Computed properties of Mg2YTaO6 (R3)

Mg2YTaO6 was modelled from Mg2ScTaO6 (R3) by replacing Sc by Y.

Method
VASP relaxed the cell in r2SCAN, with PBE PAW potentials (O, Mg, Y_sv, Ta_pv), a 520 eV cutoff, Gaussian smearing of 0.02 eV. A copy was also relaxed with the hybrid HSE06 (VASP), PBEsol (VASP) and the machine-learned potential MACE-MPA-0.

Computing times, on virtual CPUs of a shared Intel Xeon server
Method | k-points | One run
r2SCAN (VASP) | 6×6×6 | not given
PBEsol (VASP) | 6×6×6 | not given
r2SCAN+rVV10 (VASP) | 6×6×6 | not given
TASK (GPAW) | 6×6×6 | 4.1 min on 4 CPUs
HSEsol (VASP) | 4×4×4 | not given
HSE06 (VASP) | 3×3×3 | not given
MACE-MPA-0 | n/a | under 1 s on 1 CPU
One run is the wall time to compute the 10-atom cell from scratch, at fixed geometry with those k-points, plus any analysis of its bands, orbitals and charges, which differs between methods. Semilocal runs correct the energies, forces and stresses of HSE06 (VASP) for a coarse k-mesh, and a single run's time leaves them out.

The HSE06 k-mesh is coarse, which can put its gap about 0.05 eV off.

Structure
data_Mg2YTaO6
_symmetry_space_group_name_H-M 'R3'
_symmetry_Int_Tables_number 146
_cell_length_a 5.305
_cell_length_b 5.305
_cell_length_c 14.275
_cell_angle_alpha 90
_cell_angle_beta 90
_cell_angle_gamma 120
loop_
_atom_site_label
_atom_site_fract_x
_atom_site_fract_y
_atom_site_fract_z
O1 0.0217 0.3398 0.2688
O2 0.2701 0.2979 0.1093
Mg1 0 0 0.0004
Mg2 0 0 0.5026
Y1 0 0 0.7186
Ta1 0 0 0.2069

Y has 6 O at 2.18 to 2.38 Å; Mg has 6 O at 2.00 to 2.21 Å; Ta has 6 O at 1.96 to 2.06 Å.

Properties
Property | r2SCAN | HSE06 | PBEsol | MACE-MPA-0
Band gap (eV) | 4.96 | 6.16 | 4.42 | n/a
Formation energy (eV/atom) | −3.317 | −3.155 | −3.098 | −3.146
Volume per atom (Å³) | 11.60 | 11.59 | 11.56 | 12.05
Mean static permittivity | n/a | n/a | 16.3 | n/a
Bulk modulus (GPa) | 151 | n/a | 147 | 139
Harmonic-mean electron mass (m_e) | 1.825 | 1.706 | 1.727 | n/a
Long-wavelength refractive index | n/a | n/a | 2.04 | n/a
Shear modulus (GPa) | 82 | n/a | 77 | 75

In r2SCAN the gap is nearly direct; the valence edge is mainly O p; the conduction edge is mainly Ta d.

Stability
At 0 K, PBEsol finds no imaginary vibration at the zone centre.